Relaxed structures: Hf7ZrC4N4

One point defect at a time was put into Hf7ZrC4N4: C vacancy (site 1 of 2); Hf vacancy (site 4 of 5). The perfect cell has 32 atoms. Its lattice was held, and the atoms relaxed.

Hf7ZrC4N4 (Fmm2), relaxed in PBEsol (VASP):
{"group": "Fmm2", "cell": {"a": 6.457, "b": 9.09, "c": 12.924}, "sites": [["C", "8c", 0, 0.2482, 0.6268], ["C", "8d", 0.2485, 0, 0.4972], ["Hf", "4a", 0, 0, 0.3767], ["Hf", "4a", 0, 0, 0.6236], ["Hf", "4a", 0, 0, 0.8772], ["Hf", "8b", 0.25, 0.25, 0.0015], ["Hf", "8b", 0.25, 0.25, 0.2479], ["N", "8c", 0, 0.25, 0.3731], ["N", "8d", 0.2475, 0, 0.753], ["Zr", "4a", 0, 0, 0.1236]]}

A neutral C vacancy (site 1 of 2) in Hf7ZrC4N4 (Fmm2), 32-atom cell, relaxed in PBEsol (VASP):
31
Lattice="-6.4568 0 0 0 -4.5452 -6.4622 0 -4.5452 6.4622" pbc="T T T"
Zr -6.411 -4.545 -4.819
Hf -3.292 -4.545 -4.804
N -4.826 -4.545 -3.231
N -1.634 -4.545 -3.192
N -3.212 -6.827 -1.631
N -0.014 -6.825 -1.633
Hf -6.443 -4.545 -1.611
Hf -3.241 -4.545 -1.598
N -3.212 -2.263 -1.631
N -0.014 -2.265 -1.633
Hf -4.842 -6.827 0.024
Hf -1.613 -6.745 0.007
C -4.852 -4.545 -0.035
C -1.604 -4.545 -0.026
Hf -4.842 -2.264 0.024
Hf -1.613 -2.345 0.007
C -3.218 -6.843 1.625
C -0.01 -6.809 1.626
Hf -6.446 -4.545 1.613
Zr -3.239 -4.545 1.618
C -0.01 -2.281 1.626
C -3.218 -2.247 1.625
Hf -4.844 -6.821 3.221
Hf -1.615 -6.823 3.196
Hf -4.844 -2.27 3.221
Hf -1.615 -2.268 3.196
N -4.857 -4.545 3.292
N -1.596 -4.545 3.289
Hf -6.401 -4.545 4.818
Hf -3.28 -4.545 4.813
C -4.828 -4.545 6.426

A neutral Hf vacancy (site 4 of 5) in Hf7ZrC4N4 (Fmm2), 32-atom cell, relaxed in PBEsol (VASP):
{"group": "Amm2", "cell": {"a": 6.457, "b": 9.09, "c": 12.924}, "sites": [["C", "4c", 0.2397, 0, 0.4966], ["C", "4c", 0.2515, 0, 0.0033], ["C", "4d", 0, 0.2497, 0.3723], ["C", "4e", 0.5, 0.2484, 0.8737], ["Hf", "2a", 0, 0, 0.1238], ["Hf", "2a", 0, 0, 0.3723], ["Hf", "2a", 0, 0, 0.6216], ["Hf", "2b", 0.5, 0, 0.125], ["Hf", "2b", 0.5, 0, 0.8739], ["Hf", "8f", 0.2541, 0.2412, 0.7492], ["Hf", "8f", 0.2544, 0.2449, 0.5013], ["N", "4c", 0.2412, 0, 0.7543], ["N", "4c", 0.2469, 0, 0.2464], ["N", "4d", 0, 0.2476, 0.6264], ["N", "4e", 0.5, 0.2387, 0.1274], ["Zr", "2a", 0, 0, 0.8792], ["Zr", "2b", 0.5, 0, 0.3785]]}
